Relaxed structures: HfSnS2Se2

One point defect at a time was put into HfSnS2Se2: S vacancy (next to 3 Hf); Sn-on-S antisite (next to 3 Sn); Sn vacancy. The perfect cell has 24 atoms. Its lattice was held, and the atoms relaxed.

A neutral S vacancy (next to 3 Hf) in HfSnS2Se2 (P3m1), 24-atom cell, spin-polarized, relaxed in PBE+D3(BJ) (VASP):
{"group": "P3m1", "cell": {"a": 7.404, "c": 11.999}, "sites": [["Hf", "1c", "2/3", "1/3", 0.1394], ["Hf", "3d", 0.172, 0.344, 0.135], ["S", "1b", "1/3", "2/3", 0.4915], ["S", "3d", 0.0033, 0.5016, 0.2536], ["S", "3d", 0.3314, 0.1657, 0.4911], ["Se", "1b", "1/3", "2/3", 0.9987], ["Se", "1c", "2/3", "1/3", 0.7506], ["Se", "3d", 0.1666, 0.3332, 0.7507], ["Se", "3d", 0.3302, 0.1651, 0.0061], ["Sn", "1a", 0, 0, 0.6151], ["Sn", "3d", 0.0003, 0.5002, 0.6143]]}

A neutral Sn-on-S antisite (next to 3 Sn) in HfSnS2Se2 (P3m1), 24-atom cell, spin-polarized, relaxed in PBE+D3(BJ) (VASP):
{"group": "P3m1", "cell": {"a": 7.404, "c": 11.999}, "sites": [["Hf", "1c", "2/3", "1/3", 0.1415], ["Hf", "3d", 0.1655, 0.331, 0.1328], ["S", "1a", 0, 0, 0.2493], ["S", "3d", 0.0065, 0.5032, 0.2525], ["S", "3d", 0.3335, 0.1667, 0.4937], ["Se", "1b", "1/3", "2/3", 0], ["Se", "1c", "2/3", "1/3", 0.7557], ["Se", "3d", 0.1598, 0.3196, 0.7597], ["Se", "3d", 0.3391, 0.1695, 0.0022], ["Sn", "1a", 0, 0, 0.6123], ["Sn", "1b", "1/3", "2/3", 0.4435], ["Sn", "3d", 0.0018, 0.5009, 0.625]]}

A neutral Sn vacancy in HfSnS2Se2 (P3m1), 24-atom cell, relaxed in PBE+D3(BJ) (VASP):
23
Lattice="7.4041 0 0 -3.7021 6.4121 0 0 0 11.999" pbc="T T T"
Se 7.255 0.007 0.043
Se 1.688 3.208 0.047
Se 5.41 3.192 0.042
Se -0.176 6.395 0.077
Hf 3.556 4.275 1.648
Hf 1.695 1.061 1.68
Hf 5.408 1.065 1.667
Hf -0.156 4.276 1.682
S 3.554 2.135 3.019
S 1.708 5.335 3.032
S -0.158 2.136 3.054
S -2.018 5.333 3.055
S 2.48 3.332 5.778
S 3.761 0.039 5.852
S -0.074 0.271 5.868
S -0.983 3.201 6.61
Sn 2.009 5.316 7.197
Sn -1.962 5.821 7.181
Sn 4.039 2.291 7.387
Se 0.049 3.194 8.584
Se 1.88 1.506 8.92
Se 4.056 4.484 9.01
Se 4.915 0.508 9.153
